Relaxed structures: MgSe

Shear strain was applied to MgSe between [001] and [110]. The strain is the decrease of the right angle between them, in hundredths of a radian. Only the atoms relaxed in the strained cells.

MgSe (F-43m), relaxed in PBEsol+D3(BJ) (GPAW):
{"group": "F-43m", "cell": {"a": 5.875}, "sites": [["Mg", "4a", 0, 0, 0], ["Se", "4c", 0.25, 0.25, 0.25]]}

MgSe (F-43m), relaxed in mBEEF (VASP):
{"group": "F-43m", "cell": {"a": 5.937}, "sites": [["Mg", "4a", 0, 0, 0], ["Se", "4c", 0.25, 0.25, 0.25]]}

MgSe (F-43m), relaxed in PBEsol+D3 (SIESTA):
{"group": "F-43m", "cell": {"a": 5.921}, "sites": [["Mg", "4a", 0, 0, 0], ["Se", "4c", 0.25, 0.25, 0.25]]}

MgSe (F-43m), +1.12% shear strain between [001] and [110], relaxed in HSE06 (our DFT code):
{"group": "Cm", "cell": {"a": 7.253, "b": 4.21, "c": 4.21, "beta": 124.84}, "sites": [["Mg", "2a", 0, 0, 0.9985], ["Se", "2a", 0.25, 0.5, 0.2515]]}

MgSe (F-43m), +1.12% shear strain between [001] and [110], relaxed in PBEsol (VASP):
{"group": "Cm", "cell": {"a": 7.232, "b": 4.197, "c": 4.197, "beta": 124.84}, "sites": [["Mg", "2a", 0, 0, 0.9985], ["Se", "2a", 0.25, 0.5, 0.2515]]}

MgSe (F-43m), +1.12% shear strain between [001] and [110], relaxed in r2SCAN (our DFT code):
{"group": "Cm", "cell": {"a": 7.245, "b": 4.205, "c": 4.205, "beta": 124.84}, "sites": [["Mg", "2a", 0, 0, 0.9985], ["Se", "2a", 0.25, 0.5, 0.2515]]}

MgSe (F-43m), +1.12% shear strain between [001] and [110], relaxed in PBEsol+D3(BJ) (GPAW):
{"group": "Cm", "cell": {"a": 7.158, "b": 4.154, "c": 4.154, "beta": 124.84}, "sites": [["Mg", "2a", 0, 0, 0.9983], ["Se", "2a", 0.25, 0.5, 0.2517]]}

MgSe (F-43m), +1.12% shear strain between [001] and [110], relaxed in mBEEF (VASP):
{"group": "Cm", "cell": {"a": 7.233, "b": 4.198, "c": 4.198, "beta": 124.84}, "sites": [["Mg", "2a", 0.5, 0.5, 0.0014], ["Se", "2a", 0.25, 0, 0.7486]]}

MgSe (F-43m), +1.12% shear strain between [001] and [110], relaxed in PBEsol+D3 (SIESTA):
{"group": "Cm", "cell": {"a": 7.214, "b": 4.187, "c": 4.187, "beta": 124.84}, "sites": [["Mg", "2a", 0, 0, 0.9984], ["Se", "2a", 0.25, 0.5, 0.2516]]}

MgSe (F-43m), +2.25% shear strain between [001] and [110], relaxed in HSE06 (our DFT code):
{"group": "Cm", "cell": {"a": 7.214, "b": 4.21, "c": 4.21, "beta": 124.4}, "sites": [["Mg", "2a", 0.0001, 0, 0.9971], ["Se", "2a", 0.2499, 0.5, 0.2529]]}

MgSe (F-43m), +2.25% shear strain between [001] and [110], relaxed in PBEsol (VASP):
{"group": "Cm", "cell": {"a": 7.193, "b": 4.197, "c": 4.198, "beta": 124.4}, "sites": [["Mg", "2a", 0.0001, 0, 0.9969], ["Se", "2a", 0.2499, 0.5, 0.2531]]}

MgSe (F-43m), +2.25% shear strain between [001] and [110], relaxed in r2SCAN (our DFT code):
{"group": "Cm", "cell": {"a": 7.206, "b": 4.205, "c": 4.205, "beta": 124.4}, "sites": [["Mg", "2a", 0.0001, 0, 0.9971], ["Se", "2a", 0.2499, 0.5, 0.2529]]}

MgSe (F-43m), +2.25% shear strain between [001] and [110], relaxed in PBEsol+D3(BJ) (GPAW):
{"group": "Cm", "cell": {"a": 7.119, "b": 4.154, "c": 4.155, "beta": 124.4}, "sites": [["Mg", "2a", 0.0001, 0, 0.9967], ["Se", "2a", 0.2499, 0.5, 0.2533]]}

MgSe (F-43m), +2.25% shear strain between [001] and [110], relaxed in mBEEF (VASP):
{"group": "Cm", "cell": {"a": 7.195, "b": 4.198, "c": 4.199, "beta": 124.4}, "sites": [["Mg", "2a", 0.4999, 0.5, 0.0027], ["Se", "2a", 0.2501, 0, 0.7473]]}

MgSe (F-43m), +2.25% shear strain between [001] and [110], relaxed in PBEsol+D3 (SIESTA):
{"group": "Cm", "cell": {"a": 7.175, "b": 4.187, "c": 4.187, "beta": 124.4}, "sites": [["Mg", "2a", 0, 0, 0.9967], ["Se", "2a", 0.25, 0.5, 0.2533]]}

MgSe (F-43m), +3.38% shear strain between [001] and [110], relaxed in HSE06 (our DFT code):
{"group": "Cm", "cell": {"a": 7.176, "b": 4.21, "c": 4.21, "beta": 123.97}, "sites": [["Mg", "2a", 0.0001, 0, 0.9957], ["Se", "2a", 0.2499, 0.5, 0.2543]]}

MgSe (F-43m), +3.38% shear strain between [001] and [110], relaxed in PBEsol (VASP):
{"group": "Cm", "cell": {"a": 7.154, "b": 4.197, "c": 4.198, "beta": 123.97}, "sites": [["Mg", "2a", 0.0001, 0, 0.9955], ["Se", "2a", 0.2499, 0.5, 0.2545]]}

MgSe (F-43m), +3.38% shear strain between [001] and [110], relaxed in r2SCAN (our DFT code):
{"group": "Cm", "cell": {"a": 7.168, "b": 4.205, "c": 4.206, "beta": 123.97}, "sites": [["Mg", "2a", 0.0001, 0, 0.9957], ["Se", "2a", 0.2499, 0.5, 0.2543]]}

MgSe (F-43m), +3.38% shear strain between [001] and [110], relaxed in PBEsol+D3(BJ) (GPAW):
{"group": "Cm", "cell": {"a": 7.081, "b": 4.154, "c": 4.155, "beta": 123.97}, "sites": [["Mg", "2a", 0.0001, 0, 0.9951], ["Se", "2a", 0.2499, 0.5, 0.2549]]}

MgSe (F-43m), +3.38% shear strain between [001] and [110], relaxed in mBEEF (VASP):
{"group": "Cm", "cell": {"a": 7.156, "b": 4.198, "c": 4.199, "beta": 123.97}, "sites": [["Mg", "2a", 0.4999, 0.5, 0.0041], ["Se", "2a", 0.2501, 0, 0.7459]]}

MgSe (F-43m), +3.38% shear strain between [001] and [110], relaxed in PBEsol+D3 (SIESTA):
{"group": "Cm", "cell": {"a": 7.137, "b": 4.187, "c": 4.188, "beta": 123.97}, "sites": [["Mg", "2a", 0.0001, 0, 0.9952], ["Se", "2a", 0.2499, 0.5, 0.2548]]}
